Crystal record: Sn2SiGe3 (Imm2)

The starting structure is that of Ge (Fd-3m), with 1/6 of the Ge replaced by Si and 1/3 of the Ge replaced by Sn in one ordered arrangement.

PBEsol: plane-wave DFT (GPAW), gave the structure
PET-OMAD-S: machine-learned potential, relaxed for itself

Computing times, on virtual CPUs of a shared server
Method | k-points | One run
PBEsol (GPAW) | 9×9×9 | 6.3 min on 8 CPUs
r2SCAN (GPAW) | 9×9×9 | 18 min on 8 CPUs
PET-OMAD-S | n/a | under 1 s on 1 CPU
One run is the wall time to compute the 6-atom cell from scratch, at fixed geometry with those k-points, plus any analysis of its bands, orbitals and charges, which differs between methods.

The density of states is a broadened average over interpolated bands, and can be 20% or more from the value at the Fermi level itself. The orbitals' densities at the program's own Fermi level add up to more than the PBEsol density of states. Two such values in three are over 10% too low, and some by half.

Property | Method and value
Formation energy (eV/atom) | PBEsol gives 0.071, PET-OMAD-S gives 0.070
Volume per atom (Å³) | PBEsol gives 26.05, PET-OMAD-S gives 26.01
Bulk modulus (GPa) | PET-OMAD-S gives 56
Density of states at E_F (states/eV per atom) | PBEsol gives 0.06

It has no band gap in PBEsol.

At 0 K, PET-OMAD-S finds no imaginary vibration in a supercell of 24 atoms. In PBEsol it is unstable against its elements.

The crystal is orthorhombic (Imm2). Its primitive cell in POSCAR format:
Sn2SiGe3
1.0
0 -4.193 0
-4.1748 0 0
2.0874 -2.0965 -8.9298
Si Ge Sn
1 3 2
Direct
0.0796 0.4204 0.8409
0.006 0.994 0.988
0.3293 0.6707 0.3414
0.753 0.747 0.4939
0.4178 0.0822 0.1645
0.6643 0.3357 0.6713